Relaxed structures: Ba4Au3Al

One point defect at a time was put into Ba4Au3Al: Al vacancy; Al-on-Au antisite (site 1 of 3); O interstitial. The perfect cell has 32 atoms. Its lattice was held, and the atoms relaxed.

A neutral Al vacancy in Ba4Au3Al (Pmm2), 32-atom cell, relaxed in r2SCAN:
{"group": "Fmm2", "cell": {"a": 9.637, "b": 18.812, "c": 24.61}, "sites": [["Al", "4a", 0, 0, 0.8318], ["Al", "8c", 0, 0.2472, 0.3278], ["Au", "8b", 0.25, 0.25, 0.2793], ["Au", "8c", 0, 0.1256, 0.0923], ["Au", "8c", 0, 0.1265, 0.5898], ["Au", "8d", 0.223, 0, 0.7667], ["Au", "16e", 0.2499, 0.1256, 0.0158], ["Ba", "4a", 0, 0, 0.4912], ["Ba", "4a", 0, 0, 0.9863], ["Ba", "8b", 0.25, 0.25, 0.1217], ["Ba", "8c", 0, 0.1153, 0.233], ["Ba", "8c", 0, 0.1274, 0.7289], ["Ba", "8c", 0, 0.2496, 0.9853], ["Ba", "8d", 0.2491, 0, 0.1202], ["Ba", "16e", 0.2496, 0.1218, 0.373]]}

A neutral Al vacancy in Ba4Au3Al (Pmm2), 32-atom cell, relaxed in PBEsol:
{"group": "Fmm2", "cell": {"a": 9.481, "b": 18.393, "c": 24.212}, "sites": [["Al", "4a", 0, 0, 0.6676], ["Al", "8c", 0, 0.2493, 0.6711], ["Au", "8b", 0.25, 0.25, 0.2214], ["Au", "8c", 0, 0.1255, 0.4091], ["Au", "8c", 0, 0.1263, 0.9112], ["Au", "8d", 0.2272, 0, 0.732], ["Au", "16e", 0.25, 0.1255, 0.4833], ["Ba", "4a", 0, 0, 0.0095], ["Ba", "4a", 0, 0, 0.5143], ["Ba", "8b", 0.25, 0.25, 0.3782], ["Ba", "8c", 0, 0.1173, 0.2676], ["Ba", "8c", 0, 0.1263, 0.7721], ["Ba", "8c", 0, 0.2488, 0.515], ["Ba", "8d", 0.2484, 0, 0.3795], ["Ba", "16e", 0.2466, 0.1215, 0.1266]]}

A neutral Al-on-Au antisite (site 1 of 3) in Ba4Au3Al (Pmm2), 32-atom cell, relaxed in r2SCAN:
{"group": "Fmm2", "cell": {"a": 9.637, "b": 18.812, "c": 24.61}, "sites": [["Al", "4a", 0, 0, 0.6514], ["Al", "16e", 0.2485, 0.1239, 0.9514], ["Au", "4a", 0, 0, 0.1425], ["Au", "8b", 0.25, 0.25, 0.2159], ["Au", "8c", 0, 0.1241, 0.4029], ["Au", "8c", 0, 0.1251, 0.9036], ["Au", "8c", 0, 0.2499, 0.1416], ["Au", "8d", 0.2316, 0, 0.7093], ["Ba", "4a", 0, 0, 0.0011], ["Ba", "4a", 0, 0, 0.499], ["Ba", "8b", 0.25, 0.25, 0.3542], ["Ba", "8c", 0, 0.1229, 0.2437], ["Ba", "8c", 0, 0.1319, 0.7485], ["Ba", "8c", 0, 0.2487, 0.4995], ["Ba", "8d", 0.2489, 0, 0.8517], ["Ba", "16e", 0.248, 0.1273, 0.1104]]}

A neutral Al-on-Au antisite (site 1 of 3) in Ba4Au3Al (Pmm2), 32-atom cell, relaxed in PBEsol:
{"group": "Fmm2", "cell": {"a": 9.481, "b": 18.393, "c": 24.212}, "sites": [["Al", "4a", 0, 0, 0.3489], ["Al", "16e", 0.2487, 0.1239, 0.0477], ["Au", "4a", 0, 0, 0.8557], ["Au", "8b", 0.25, 0.25, 0.2851], ["Au", "8c", 0, 0.124, 0.5981], ["Au", "8c", 0, 0.125, 0.0975], ["Au", "8c", 0, 0.2491, 0.3576], ["Au", "8d", 0.2344, 0, 0.2916], ["Ba", "4a", 0, 0, 0.5002], ["Ba", "4a", 0, 0, 0.9982], ["Ba", "8b", 0.25, 0.25, 0.1463], ["Ba", "8c", 0, 0.1242, 0.7556], ["Ba", "8c", 0, 0.1315, 0.2509], ["Ba", "8c", 0, 0.2485, 0.4999], ["Ba", "8d", 0.2496, 0, 0.1488], ["Ba", "16e", 0.2467, 0.1279, 0.8902]]}

A neutral O interstitial in Ba4Au3Al (Pmm2), 32-atom cell, relaxed in r2SCAN:
33
Lattice="0 -9.6372 0 9.4062 -4.8186 0 0 4.8186 12.3048" pbc="T T T"
Ba 4.656 -9.527 0.009
Ba 4.656 -5.044 0.009
Ba 9.323 -9.633 0.052
Ba 9.323 -4.938 0.052
Al 2.376 -2.467 1.131
Al 7.027 -12.104 1.242
Al 2.276 -7.286 1.161
Al 7.103 -7.286 1.35
Au 2.363 -9.703 2.409
Au 2.363 -4.868 2.409
Au 7.034 -9.717 2.461
Au 7.034 -4.854 2.461
Ba 0.09 -7.286 3.592
Ba 4.667 -2.467 3.642
Ba 4.665 -7.286 3.691
Ba 0.093 -2.467 3.684
Ba 7.09 -9.698 6.289
Ba 7.09 -4.873 6.289
Ba 2.369 -4.879 6.38
Ba 2.369 -0.054 6.38
Au 0.023 2.352 7.049
Au 4.731 -7.286 7.054
Au 9.402 -7.286 7.074
Au 4.743 -2.467 7.052
Au 4.753 -4.888 8.835
Au 4.753 -0.046 8.835
Au 9.404 -9.705 8.878
Au 9.404 -4.866 8.878
Ba 7.057 -7.286 9.642
Ba 7.079 -2.467 9.589
Ba 2.383 2.352 9.642
Ba 2.388 -2.467 9.683
O 3.329 -2.467 12.037

A neutral O interstitial in Ba4Au3Al (Pmm2), 32-atom cell, relaxed in PBEsol:
33
Lattice="0 -9.4814 0 9.1965 -4.7407 0 0 4.7407 12.106" pbc="T T T"
Ba 9.134 -9.489 0.037
Ba 9.134 -4.846 0.037
Al 2.324 -2.427 1.113
Al 6.874 -11.908 1.199
Al 2.224 -7.168 1.173
Al 6.96 -7.168 1.279
Au 6.884 -9.556 2.438
Au 2.31 -9.547 2.403
Au 2.31 -4.788 2.403
Au 6.884 -4.78 2.438
Ba 0.06 -7.168 3.57
Ba 4.583 -7.168 3.639
Ba 0.072 -2.427 3.64
Ba 4.569 -2.427 3.602
Ba 6.925 -9.542 6.19
Ba 2.313 -4.801 6.248
Ba 6.925 -4.794 6.19
Ba 2.313 -0.053 6.248
Au 4.623 -7.168 6.955
Au 9.186 -7.168 6.975
Au 4.632 -2.427 6.959
Au 0.02 2.314 6.964
Au 9.193 -9.546 8.709
Au 4.641 -4.808 8.671
Au 9.193 -4.789 8.709
Au 4.641 -0.046 8.671
Ba 6.895 -7.168 9.492
Ba 2.326 -2.427 9.499
Ba 6.921 -2.427 9.457
Ba 2.33 2.314 9.481
O 3.262 -2.427 11.827
Ba 4.557 -4.644 12.104
Ba 4.557 -0.21 12.104
